Relaxed structures: AuCrS2

One point defect at a time was put into AuCrS2: Cr vacancy; Cr-on-Au antisite. The perfect cell has 32 atoms. Its lattice was held, and the atoms relaxed.

AuCrS2 (R-3m), spin-polarized, relaxed in PBEsol (VASP):
{"group": "R-3m", "cell": {"a": 3.451, "c": 21.255}, "sites": [["Au", "3a", 0, 0, 0], ["Cr", "3b", 0, 0, 0.5], ["S", "6c", 0, 0, 0.1077]]}

A neutral Cr vacancy in AuCrS2 (R-3m), 32-atom cell, spin-polarized, relaxed in PBEsol (VASP):
{"group": "R-3m", "cell": {"a": 6.903, "c": 42.51}, "sites": [["Au", "6c", 0, 0, 0.25], ["Au", "18h", 0.0401, 0.52, 0.7504], ["Cr", "3a", 0, 0, 0], ["Cr", "9d", 0, 0.5, 0.5], ["Cr", "9e", 0, 0.5, 0], ["S", "6c", 0, 0, 0.1963], ["S", "6c", 0, 0, 0.3039], ["S", "18h", 0.0016, 0.5008, 0.6964], ["S", "18h", 0.0099, 0.5049, 0.8039]]}

A neutral Cr-on-Au antisite in AuCrS2 (R-3m), 32-atom cell, spin-polarized, relaxed in PBEsol (VASP):
32
Lattice="6.9026 0 0 3.4513 5.9779 0 3.4513 1.9926 14.1699" pbc="T T T"
Cr 1.698 0.992 0.039
Cr 6.865 3.983 0.042
S 5.111 2.972 1.293
S 8.606 2.995 1.281
S 6.887 5.985 1.29
S 10.311 5.955 1.262
Cr 4.635 2.845 3.568
Au 8.729 3.074 3.575
Au 10.265 5.844 3.556
Au 7.028 6.088 3.58
S 5.211 3.014 5.814
S 10.367 5.975 5.846
S 8.673 3.027 5.869
S 6.956 6.013 5.873
Cr 3.502 2.029 7.122
Cr 6.919 2.014 7.079
Cr 5.204 4.99 7.09
Cr 8.667 5.007 7.13
S 6.919 3.992 8.347
S 12.097 6.991 8.336
S 10.4 4.016 8.373
S 8.676 7.006 8.367
Au 6.792 3.902 10.633
Au 11.945 6.936 10.627
Au 10.466 4.047 10.662
Au 8.748 7.065 10.656
S 6.856 3.968 12.923
S 8.612 6.983 12.943
S 12.022 6.962 12.92
S 10.338 3.988 12.951
Cr 8.588 2.988 14.168
Cr 6.871 5.966 14.153
